Crystal record: TaMoW6 (Cmmm)

This crystal was modelled from TaNbW6 (Cmmm) by replacing Nb by Mo.

Our DFT code relaxed the cell in r2SCAN, with our DFT code's soft PAW datasets, plane waves to 500 eV, Gaussian smearing of 0.1 eV. A copy was also relaxed with PBEsol (our DFT code) and the machine-learned potential PET-OMat-S.

Computing times, on virtual CPUs of a shared Intel Xeon server
Method | k-points | One run
r2SCAN (our DFT code) | 7×7×9 | 2.1 min on 1 CPU
PBEsol (our DFT code) | 7×7×9 | 76 s on 1 CPU
TM (VASP) | 7×7×9 | not given
r2SCAN+rVV10 (VASP) | 7×7×9 | not given
HSE06 (our DFT code) | 6×6×7 | 85 s on 6 CPUs
PET-OMat-S | n/a | under 1 s on 1 CPU
PBEsol+DMFT (w2dynamics) | 8×6×6 | not given
One run is the wall time to compute the 8-atom cell from scratch, at fixed geometry with those k-points, plus any analysis of its bands, orbitals and charges, which differs between methods. DMFT's k-points and times are for primitive cells, which can have fewer atoms, and one run covers its bands and all the iterations of its loop.

The density of states is a broadened average over interpolated bands, and can be 20% or more from the value at the Fermi level itself.

Orthorhombic, Cmmm (No. 65), with a = 6.361 Å, b = 8.983 Å, c = 4.501 Å
Mo 2b (0, 1/2, 0)
Ta 2a (0, 0, 0)
W 4e (1/4, 1/4, 0), 4h (0.253, 0, 1/2), 4j (0, 0.249, 1/2)

Property | Method and value
Formation energy (eV/atom) | r2SCAN gives −0.053, PBEsol gives −0.055, PET-OMat-S gives −0.050
Volume per atom (Å³) | r2SCAN gives 16.07, PBEsol gives 15.83, PET-OMat-S gives 16.33
Bulk modulus (GPa) | r2SCAN gives 301, PBEsol gives 305, PET-OMat-S gives 276
Density of states at E_F (states/eV per atom) | r2SCAN gives 0.37, PBEsol gives 0.40
Shear modulus (GPa) | r2SCAN gives 146, PBEsol gives 143, PET-OMat-S gives 120
Debye temperature from elasticity (K) | r2SCAN gives 377, PBEsol gives 372, PET-OMat-S gives 343
Highest phonon at Γ (cm⁻¹) | PBEsol gives 242, PET-OMat-S gives 228

It has no band gap in r2SCAN. It has none in HSE06 either. Dynamical mean-field theory (PBEsol+DMFT in w2dynamics; U = 3.2 eV and J = 0.53 eV on Mo d) describes the paramagnet at 600 K. Such results depend on U and J. The paramagnet is a Fermi liquid. It has a mass enhancement of 1.0 and no large unscreened d moment.

At 0 K, PBEsol finds no imaginary vibration at the zone centre.